Computed properties of Ti2TaGe6 (C222)

The starting structure is a calculated one from the Alexandria database (agm005824465).

r2SCAN: meta-GGA DFT (our DFT code), gave the structure
HSE06: hybrid DFT (our DFT code), relaxed for itself
PBEsol: plane-wave DFT (our DFT code), relaxed for itself

Computing times, on virtual CPUs of a shared AMD EPYC server
Method | k-points | One run
r2SCAN (our DFT code) | 7×7×5 | 76 s on 1 CPU
PBEsol (our DFT code) | 7×7×5 | 40 s on 1 CPU
r2SCAN-L (VASP) | 7×7×5 | not given
r2SCAN+SOC (our DFT code) | 7×7×5 | 1.7 min on 2 CPUs
HSE06 (our DFT code) | 7×7×5 | 69 s on 6 CPUs
One run is the wall time to compute the 9-atom cell from scratch, at fixed geometry with those k-points, plus any analysis of its bands, orbitals and charges, which differs between methods.

The resistivity is only the part that phonons cause in a perfect, ordered crystal, by the Boltzmann equation with harmonic phonons and no thermal expansion. In tests, half of 74 compounds measured 1.1 to 2 times r2SCAN's value, or 1.2 to 2.1 times PBEsol's, in part from their defects. A quarter measured more, carbides often several times as much, and a few about a third less than was computed. Spin-orbit coupling is left out, and can matter with Ta: in tests with Ta, W, Re, Ir and Pt, leaving it out put the resistivity 4 to 36% low. The mean over directions is the inverse of the mean conductivity, and is near a polycrystal's value. HSE06 tends to make a metal's bands too wide and its moments too large, so a GGA is often nearer to measurement.

Orthorhombic, C222 (No. 21), with a = 4.931 Å, b = 8.525 Å, c = 6.776 Å
Ti 4k (1/4, 1/4, 0.668)
Ge 4g (0, 0.333, 0), 8l (0.255, 0.083, 0.335)
Ta 2a (0, 0, 0)

At 0 K, r2SCAN finds no imaginary vibration in a supercell of 162 atoms.

Method | Formation energy (eV/atom) | Volume per atom (Å³) | Resistivity from phonons at 300 K (mean over directions), in μΩ cm | Bulk modulus (GPa)
r2SCAN | −0.338 | 15.82 | 19.0 | n/a
HSE06 | −0.392 | 15.69 | n/a | n/a
PBEsol | −0.466 | 15.55 | 17.7 | 142

It has no band gap in r2SCAN, and the states at the Fermi level are mainly Ti d and Ge p. It has none in HSE06 either.